Computed properties of Ga5AlAsSb5 (Cm)

The starting structure is that of GaSb (P6_3mc), with 1/6 of the Ga replaced by Al and 1/6 of the Sb replaced by As in one ordered arrangement.

We optimised the atoms and lattice with plane-wave PBE in VASP, keeping the symmetry. For comparison we relaxed it with the machine-learned potential PET-OMat-S.

Computing times, on virtual CPUs of a shared server
Method | k-points | One run
PBE (VASP) | 6×6×3 | 4.1 min on 2 CPUs
LAK (VASP) | 6×6×3 | 15 min on 2 CPUs
PET-OMat-S | n/a | under 1 s on 1 CPU
One run is the wall time to compute the 12-atom cell from scratch, at fixed geometry with those k-points, plus any analysis of its bands, orbitals and charges, which differs between methods.

The hardness isn't simulated, but is estimated as 0.151 times the shear modulus, by Teter's empirical rule. In tests on known covalent crystals, that was typically within 20% of the measured hardness, and at times 50% off. It leaves out the hardening of real samples by alloying, dopants and other defects.

The crystal is monoclinic (Cm). Its primitive cell in fractional coordinates:
a, b, c = 4.337, 8.346, 10.345 Å; α, β, γ = 105.36°, 90°, 105.06°
Al 0.7774 0.5548 0.5557
Ga 0.7163 0.4325 0.9358
Ga 0.1112 0.2225 0.2254
Ga 0.3896 0.7792 0.2745
Ga 0.0554 0.1107 0.6244
Ga 0.4508 0.9017 0.8827
As 0.5697 0.1393 0.764
Sb 0.8492 0.6985 0.8201
Sb 0.2336 0.4672 0.0937
Sb 0.5148 0.0295 0.15
Sb 0.9034 0.8068 0.4317
Sb 0.1784 0.3568 0.492

Al has 4 Sb at 2.66 to 2.68 Å.

Property | Method and value
Formation energy (eV/atom) | PBE gives −0.166, PET-OMat-S gives −0.156
Bulk modulus (GPa) | PBE gives 47, PET-OMat-S gives 46
Vickers hardness estimate (GPa) | PBE gives 4.4, PET-OMat-S gives 4.3
Shear modulus (GPa) | PBE gives 29, PET-OMat-S gives 29

At 0 K, PBE finds no imaginary vibration at the zone centre.